Relaxed structures: In2Bi2Te5

In In2Bi2Te5, one In atom in 8 was replaced by Zn, Sn or Pb. All runs used one cell of 36 atoms, in which the atoms and the lattice relaxed.

In2Bi2Te5 (P-3m1), relaxed in r2SCAN+D3(BJ):
{"group": "P-3m1", "cell": {"a": 4.33, "c": 18.0}, "sites": [["Bi", "2d", "1/3", "2/3", 0.8854], ["In", "2c", 0, 0, 0.3368], ["Te", "1a", 0, 0, 0], ["Te", "2d", "1/3", "2/3", 0.2169], ["Te", "2d", "1/3", "2/3", 0.5843]]}

In2Bi2Te5 (P-3m1), relaxed in rVV10:
{"group": "P-3m1", "cell": {"a": 4.46, "c": 17.971}, "sites": [["Bi", "2d", "1/3", "2/3", 0.1153], ["In", "2c", 0, 0, 0.3429], ["Te", "1a", 0, 0, 0], ["Te", "2d", "1/3", "2/3", 0.4237], ["Te", "2d", "1/3", "2/3", 0.7831]]}

Zn substituting for In in In2Bi2Te5 (P-3m1), 1 in 8, relaxed in r2SCAN+D3(BJ):
{"group": "P3m1", "cell": {"a": 8.667, "c": 18.016}, "sites": [["Bi", "1b", "1/3", "2/3", 0.8838], ["Bi", "1c", "2/3", "1/3", 0.1142], ["Bi", "3d", 0.1672, 0.3344, 0.1128], ["Bi", "3d", 0.3326, 0.1663, 0.8847], ["In", "1a", 0, 0, 0.6626], ["In", "3d", 0.5002, 0.0003, 0.6628], ["In", "3d", 0.5022, 0.0043, 0.3325], ["Te", "1a", 0, 0, 0.0011], ["Te", "1b", "1/3", "2/3", 0.2162], ["Te", "1b", "1/3", "2/3", 0.5852], ["Te", "1c", "2/3", "1/3", 0.4135], ["Te", "1c", "2/3", "1/3", 0.7834], ["Te", "3d", 0.0007, 0.5003, 0.9993], ["Te", "3d", 0.1667, 0.3335, 0.7829], ["Te", "3d", 0.1687, 0.3373, 0.412], ["Te", "3d", 0.3334, 0.1667, 0.5837], ["Te", "3d", 0.3367, 0.1683, 0.2142], ["Zn", "1a", 0, 0, 0.3852]]}

Zn substituting for In in In2Bi2Te5 (P-3m1), 1 in 8, relaxed in rVV10:
{"group": "P3m1", "cell": {"a": 8.903, "c": 18.045}, "sites": [["Bi", "1b", "1/3", "2/3", 0.8835], ["Bi", "1c", "2/3", "1/3", 0.1153], ["Bi", "3d", 0.1669, 0.3337, 0.1141], ["Bi", "3d", 0.3332, 0.1666, 0.8843], ["In", "1a", 0, 0, 0.6581], ["In", "3d", 0.5002, 0.0003, 0.6562], ["In", "3d", 0.503, 0.0061, 0.3386], ["Te", "1a", 0, 0, 0.0002], ["Te", "1b", "1/3", "2/3", 0.2157], ["Te", "1b", "1/3", "2/3", 0.5775], ["Te", "1c", "2/3", "1/3", 0.4226], ["Te", "1c", "2/3", "1/3", 0.7833], ["Te", "3d", 0.1669, 0.3339, 0.783], ["Te", "3d", 0.1671, 0.3342, 0.4183], ["Te", "3d", 0.3326, 0.1663, 0.5761], ["Te", "3d", 0.3345, 0.1672, 0.2153], ["Te", "3d", 0.5001, 0.0002, 0.9997], ["Zn", "1a", 0, 0, 0.3871]]}

Sn substituting for In in In2Bi2Te5 (P-3m1), 1 in 8, relaxed in r2SCAN+D3(BJ):
{"group": "P3m1", "cell": {"a": 8.668, "c": 18.064}, "sites": [["Bi", "1b", "1/3", "2/3", 0.884], ["Bi", "1c", "2/3", "1/3", 0.1127], ["Bi", "3d", 0.1676, 0.3351, 0.114], ["Bi", "3d", 0.3322, 0.1661, 0.8858], ["In", "1a", 0, 0, 0.6635], ["In", "3d", 0.0002, 0.5001, 0.6641], ["In", "3d", 0.001, 0.5005, 0.3364], ["Sn", "1a", 0, 0, 0.3345], ["Te", "1a", 0, 0, 0.0022], ["Te", "1b", "1/3", "2/3", 0.2182], ["Te", "1b", "1/3", "2/3", 0.5854], ["Te", "1c", "2/3", "1/3", 0.4143], ["Te", "1c", "2/3", "1/3", 0.7852], ["Te", "3d", 0.0017, 0.5008, 0.9993], ["Te", "3d", 0.1661, 0.3323, 0.4174], ["Te", "3d", 0.1667, 0.3334, 0.7836], ["Te", "3d", 0.3335, 0.1668, 0.5854], ["Te", "3d", 0.3398, 0.1699, 0.214]]}

Sn substituting for In in In2Bi2Te5 (P-3m1), 1 in 8, relaxed in rVV10:
{"group": "P3m1", "cell": {"a": 8.931, "c": 18.022}, "sites": [["Bi", "1b", "1/3", "2/3", 0.8835], ["Bi", "1c", "2/3", "1/3", 0.1129], ["Bi", "3d", 0.1672, 0.3343, 0.1149], ["Bi", "3d", 0.3329, 0.1664, 0.8851], ["In", "1a", 0, 0, 0.6593], ["In", "3d", 0.0004, 0.5002, 0.3435], ["In", "3d", 0.5004, 0.0009, 0.6571], ["Sn", "1a", 0, 0, 0.3391], ["Te", "1a", 0, 0, 0.001], ["Te", "1b", "1/3", "2/3", 0.2172], ["Te", "1b", "1/3", "2/3", 0.5782], ["Te", "1c", "2/3", "1/3", 0.4235], ["Te", "1c", "2/3", "1/3", 0.7846], ["Te", "3d", 0.0014, 0.5007, 0.9994], ["Te", "3d", 0.1649, 0.3298, 0.4251], ["Te", "3d", 0.1667, 0.3333, 0.7838], ["Te", "3d", 0.3319, 0.1659, 0.5771], ["Te", "3d", 0.3391, 0.1696, 0.2141]]}

Pb substituting for In in In2Bi2Te5 (P-3m1), 1 in 8, relaxed in r2SCAN+D3(BJ):
{"group": "P3m1", "cell": {"a": 8.699, "c": 18.064}, "sites": [["Bi", "1b", "1/3", "2/3", 0.8817], ["Bi", "1c", "2/3", "1/3", 0.1072], ["Bi", "3d", 0.1674, 0.3348, 0.1141], ["Bi", "3d", 0.332, 0.166, 0.8861], ["In", "1a", 0, 0, 0.6633], ["In", "3d", 0.0044, 0.5022, 0.3382], ["In", "3d", 0.5006, 0.0012, 0.6645], ["Pb", "1a", 0, 0, 0.3325], ["Te", "1a", 0, 0, 0.0027], ["Te", "1b", "1/3", "2/3", 0.2182], ["Te", "1b", "1/3", "2/3", 0.5879], ["Te", "1c", "2/3", "1/3", 0.4126], ["Te", "1c", "2/3", "1/3", 0.7858], ["Te", "3d", 0.0027, 0.5013, 0.999], ["Te", "3d", 0.1662, 0.3325, 0.784], ["Te", "3d", 0.1695, 0.3391, 0.4196], ["Te", "3d", 0.3338, 0.1669, 0.5856], ["Te", "3d", 0.3445, 0.1722, 0.2116]]}

Pb substituting for In in In2Bi2Te5 (P-3m1), 1 in 8, relaxed in rVV10:
{"group": "P3m1", "cell": {"a": 8.956, "c": 18.02}, "sites": [["Bi", "1b", "1/3", "2/3", 0.8815], ["Bi", "1c", "2/3", "1/3", 0.1083], ["Bi", "3d", 0.167, 0.334, 0.1151], ["Bi", "3d", 0.3328, 0.1664, 0.8855], ["In", "1a", 0, 0, 0.6598], ["In", "3d", 0.0026, 0.5013, 0.3451], ["In", "3d", 0.5015, 0.003, 0.657], ["Pb", "1a", 0, 0, 0.3365], ["Te", "1a", 0, 0, 0.0011], ["Te", "1b", "1/3", "2/3", 0.2169], ["Te", "1b", "1/3", "2/3", 0.5809], ["Te", "1c", "2/3", "1/3", 0.4225], ["Te", "1c", "2/3", "1/3", 0.7849], ["Te", "3d", 0.002, 0.501, 0.9992], ["Te", "3d", 0.1663, 0.3325, 0.7843], ["Te", "3d", 0.1676, 0.3352, 0.4269], ["Te", "3d", 0.3313, 0.1657, 0.5769], ["Te", "3d", 0.3424, 0.1712, 0.2125]]}
